Relaxed structures: TaNbN2

Films of TaNbN2 with (010) faces were cut to different thicknesses. Each has the bulk's composition, and bare surfaces. Indices refer to the conventional cell of the ordered crystal (Pmm2). On the hexagonal axes of the simpler crystal in which Nb and Ta aren't told apart, (010) is of the type {11-20}. The in-plane lattice was held at the bulk's, and all atoms relaxed.

TaNbN2 (Pmm2), relaxed in r2SCAN (VASP):
{"group": "Pmm2", "cell": {"a": 2.883, "b": 2.947, "c": 10.208}, "sites": [["N", "1a", 0, 0, 0.1688], ["N", "1a", 0, 0, 0.6646], ["N", "1b", 0, 0.5, 0.4165], ["N", "1b", 0, 0.5, 0.9169], ["Nb", "1c", 0.5, 0, 0.8338], ["Nb", "1d", 0.5, 0.5, 0.0837], ["Ta", "1c", 0.5, 0, 0.3329], ["Ta", "1d", 0.5, 0.5, 0.583]]}

TaNbN2 (Pmm2), relaxed in PBEsol (Quantum ESPRESSO):
{"group": "Pmm2", "cell": {"a": 2.864, "b": 2.929, "c": 10.144}, "sites": [["N", "1a", 0, 0, 0.1685], ["N", "1a", 0, 0, 0.6648], ["N", "1b", 0, 0.5, 0.4165], ["N", "1b", 0, 0.5, 0.9168], ["Nb", "1c", 0.5, 0, 0.8338], ["Nb", "1d", 0.5, 0.5, 0.0835], ["Ta", "1c", 0.5, 0, 0.3329], ["Ta", "1d", 0.5, 0.5, 0.5831]]}

The (010) surface of TaNbN2 (Pmm2), 4.4 Å film, relaxed in r2SCAN (VASP):
12
Lattice="10.2077 0 0 0 2.8833 0 0 0 15.9301" pbc="T T F"
N 0.732 0 6.621
N 5.875 0 6.621
Ta 4.381 1.442 6.579
Nb 9.477 1.442 6.562
N 3.394 0 7.965
N 8.461 0 7.965
Nb 1.671 1.442 7.965
Ta 6.79 1.442 7.965
N 0.732 0 9.309
N 5.875 0 9.309
Ta 4.381 1.442 9.351
Nb 9.477 1.442 9.368

The (010) surface of TaNbN2 (Pmm2), 4.4 Å film, relaxed in PBEsol (Quantum ESPRESSO):
12
Lattice="10.1438 0 0 0 2.864 0 0 0 15.9301" pbc="T T F"
N 0.728 0 6.635
N 5.834 0 6.631
Ta 4.344 1.432 6.595
Nb 9.413 1.432 6.577
N 3.38 0 7.965
N 8.422 0 7.965
Nb 1.666 1.432 7.965
Ta 6.758 1.432 7.965
N 0.728 0 9.295
N 5.834 0 9.299
Ta 4.344 1.432 9.336
Nb 9.413 1.432 9.354

The (010) surface of TaNbN2 (Pmm2), 7.3 Å film, relaxed in r2SCAN (VASP):
20
Lattice="10.2077 0 0 0 2.8833 0 0 0 18.8603" pbc="T T F"
N 0.709 0 6.643
N 5.85 0 6.648
Ta 4.378 1.442 6.588
Nb 9.467 1.442 6.559
N 3.406 0 7.93
N 8.475 0 7.921
Nb 1.693 1.442 7.932
Ta 6.816 1.442 7.938
N 0.878 0 9.43
N 5.988 0 9.43
Ta 4.257 1.442 9.43
Nb 9.364 1.442 9.43
N 3.406 0 10.931
N 8.475 0 10.939
Nb 1.693 1.442 10.928
Ta 6.816 1.442 10.922
N 0.709 0 12.217
N 5.85 0 12.212
Ta 4.378 1.442 12.272
Nb 9.467 1.442 12.301

The (010) surface of TaNbN2 (Pmm2), 7.3 Å film, relaxed in PBEsol (Quantum ESPRESSO):
20
Lattice="10.1438 0 0 0 2.864 0 0 0 18.8603" pbc="T T F"
Ta 4.339 1.432 6.603
Nb 9.402 1.432 6.579
N 0.705 0 6.664
N 5.807 0 6.666
N 8.432 0 7.942
Nb 1.685 1.432 7.939
Ta 6.773 1.432 7.943
N 3.388 0 7.951
N 0.877 0 9.43
N 5.954 0 9.43
Ta 4.234 1.432 9.43
Nb 9.31 1.432 9.43
N 3.388 0 10.91
N 8.432 0 10.918
Nb 1.685 1.432 10.921
Ta 6.773 1.432 10.918
N 0.705 0 12.196
N 5.807 0 12.194
Ta 4.339 1.432 12.257
Nb 9.402 1.432 12.281

The (010) surface of TaNbN2 (Pmm2), 10.3 Å film, relaxed in r2SCAN (VASP):
28
Lattice="10.2077 0 0 0 2.8833 0 0 0 21.7904" pbc="T T F"
Nb 9.461 1.442 6.543
N 0.706 0 6.622
N 5.849 0 6.632
Ta 4.37 1.442 6.579
N 3.41 0 7.936
N 8.47 0 7.914
Nb 1.689 1.442 7.913
Ta 6.806 1.442 7.927
N 0.865 0 9.425
N 5.974 0 9.435
Ta 4.26 1.442 9.428
Nb 9.363 1.442 9.413
N 3.425 0 10.895
N 8.501 0 10.895
Nb 1.708 1.442 10.895
Ta 6.83 1.442 10.895
N 0.865 0 12.365
N 5.974 0 12.356
Ta 4.26 1.442 12.363
Nb 9.363 1.442 12.378
N 3.41 0 13.855
N 8.47 0 13.876
Nb 1.689 1.442 13.878
Ta 6.806 1.442 13.864
N 0.706 0 15.169
N 5.849 0 15.158
Ta 4.37 1.442 15.211
Nb 9.461 1.442 15.247

The (010) surface of TaNbN2 (Pmm2), 10.3 Å film, relaxed in PBEsol (Quantum ESPRESSO):
28
Lattice="10.1438 0 0 0 2.864 0 0 0 21.7904" pbc="T T F"
Ta 4.33 1.432 6.604
Nb 9.393 1.432 6.574
N 0.7 0 6.654
N 5.805 0 6.66
N 8.427 0 7.944
Nb 1.679 1.432 7.931
Ta 6.765 1.432 7.939
N 3.39 0 7.964
N 0.862 0 9.434
N 5.939 0 9.442
Ta 4.236 1.432 9.435
Nb 9.308 1.432 9.423
N 3.405 0 10.895
N 8.451 0 10.895
Nb 1.7 1.432 10.895
Ta 6.789 1.432 10.895
N 5.939 0 12.349
N 0.862 0 12.357
Ta 4.236 1.432 12.355
Nb 9.308 1.432 12.367
N 3.39 0 13.826
N 8.427 0 13.846
Nb 1.679 1.432 13.859
Ta 6.765 1.432 13.852
N 0.7 0 15.137
N 5.805 0 15.13
Ta 4.33 1.432 15.186
Nb 9.393 1.432 15.216

The (010) surface of TaNbN2 (Pmm2), 13.2 Å film, relaxed in r2SCAN (VASP):
36
Lattice="10.2077 0 0 0 2.8833 0 0 0 24.7206" pbc="T T F"
Nb 9.457 1.442 6.529
N 0.7 0 6.61
N 5.85 0 6.623
Ta 4.369 1.442 6.573
N 3.407 0 7.93
N 8.467 0 7.904
Nb 1.685 1.442 7.9
Ta 6.804 1.442 7.918
N 0.865 0 9.41
N 5.974 0 9.425
Ta 4.257 1.442 9.424
Nb 9.362 1.442 9.401
N 3.426 0 10.891
N 8.498 0 10.88
Nb 1.702 1.442 10.882
Ta 6.825 1.442 10.884
N 0.851 0 12.36
N 5.963 0 12.36
Ta 4.264 1.442 12.36
Nb 9.362 1.442 12.36
N 3.426 0 13.83
N 8.498 0 13.841
Nb 1.702 1.442 13.839
Ta 6.825 1.442 13.837
N 0.865 0 15.31
N 5.974 0 15.296
Ta 4.257 1.442 15.297
Nb 9.362 1.442 15.32
N 3.407 0 16.791
N 8.467 0 16.817
Nb 1.685 1.442 16.82
Ta 6.804 1.442 16.802
N 0.7 0 18.111
N 5.85 0 18.098
Ta 4.369 1.442 18.148
Nb 9.457 1.442 18.192

The (010) surface of TaNbN2 (Pmm2), 13.2 Å film, relaxed in PBEsol (Quantum ESPRESSO):
36
Lattice="10.1438 0 0 0 2.864 0 0 0 24.7206" pbc="T T F"
Ta 4.327 1.432 6.606
Nb 9.39 1.432 6.571
N 0.696 0 6.652
N 5.802 0 6.66
N 8.423 0 7.944
Nb 1.676 1.432 7.928
Ta 6.762 1.432 7.938
N 3.386 0 7.967
N 0.863 0 9.429
N 5.938 0 9.44
Ta 4.233 1.432 9.439
Nb 9.306 1.432 9.421
N 3.406 0 10.899
N 8.448 0 10.89
Nb 1.694 1.432 10.892
Ta 6.783 1.432 10.893
N 0.848 0 12.36
N 5.926 0 12.36
Ta 4.239 1.432 12.36
Nb 9.306 1.432 12.36
N 3.406 0 13.822
N 8.448 0 13.831
Nb 1.694 1.432 13.829
Ta 6.783 1.432 13.828
N 0.863 0 15.292
N 5.938 0 15.28
Ta 4.233 1.432 15.281
Nb 9.306 1.432 15.299
N 3.386 0 16.753
N 8.423 0 16.777
Nb 1.676 1.432 16.792
Ta 6.762 1.432 16.782
N 0.696 0 18.069
N 5.802 0 18.061
Ta 4.327 1.432 18.115
Nb 9.39 1.432 18.149
